Crystal record: Eu4MgSe2Te3 (R3m)

Eu4MgSe2Te3 was modelled from Pb4CdSe2Te3 (R3m; itself made from PbTe by substitution) by replacing Cd by Mg, then replacing Pb by Eu.

PBEsol: plane-wave DFT (our DFT code), gave the structure
PBEsol+U: plane-wave DFT (VASP; U = 6 eV on Eu f), at the PBEsol geometry
MACE-MPA-0: machine-learned potential, relaxed for itself

Computing times, on virtual CPUs of a shared AMD EPYC server
Method | k-points | One run
PBEsol (our DFT code) | 8×8×8 | 2.5 min on 4 CPUs
PBEsol+U (VASP) | 8×8×8 | not given
r2SCAN (our DFT code) | 8×8×8 | 2.2 min on 6 CPUs
MGGAC (VASP) | 8×8×8 | not given
HISS (our DFT code) | 5×5×5 | 1.9 min on 16 CPUs
HSE06 (our DFT code) | 5×5×5 | 97 s on 16 CPUs
MACE-MPA-0 | n/a | under 1 s on 1 CPU
One run is the wall time to compute the 10-atom cell from scratch, at fixed geometry with those k-points, plus any analysis of its bands, orbitals and charges, which differs between methods.

Spin-orbit coupling is left out of the properties listed below, though the crystal holds Te. PBEsol: Without U the 4f levels lie too near the Fermi level. PBEsol+U: An open 4f shell can settle in one of several states. Bulk Eu4MgSe2Te3 was computed with parallel spins. At its relaxed geometry under PBEsol, the lower of two antiparallel starts ends within 15 meV per magnetic atom, so the true order is left open.

The crystal is trigonal (R3m). Its primitive cell in fractional coordinates:
a, b, c = 4.33, 4.33, 17.945 Å; α, β, γ = 96.93°, 96.93°, 60°
Se 0.0028 0.0028 0.0085
Se 0.7951 0.7951 0.3853
Mg 0.1012 0.1012 0.3036
Te 0.6018 0.6018 0.8053
Te 0.1964 0.1964 0.5893
Te 0.4049 0.4049 0.2148
Eu 0.3046 0.3046 0.9138
Eu 0.8992 0.8992 0.6977
Eu 0.4933 0.4933 0.4799
Eu 0.7006 0.7006 0.1018

Property | PBEsol | PBEsol+U | MACE-MPA-0
Band gap (eV) | 0.00 | 0.11 | n/a
Formation energy (eV/atom) | −1.652 | n/a | −1.647
Spin moment per atom (μB) | 2.79 | 2.80 | n/a
Volume per atom (Å³) | 28.85 | n/a | 30.79
Bulk modulus (GPa) | n/a | n/a | 41

It has no band gap in PBEsol, and the states at the Fermi level are mainly Eu f.

At 0 K, PBEsol finds no imaginary vibration at the zone centre.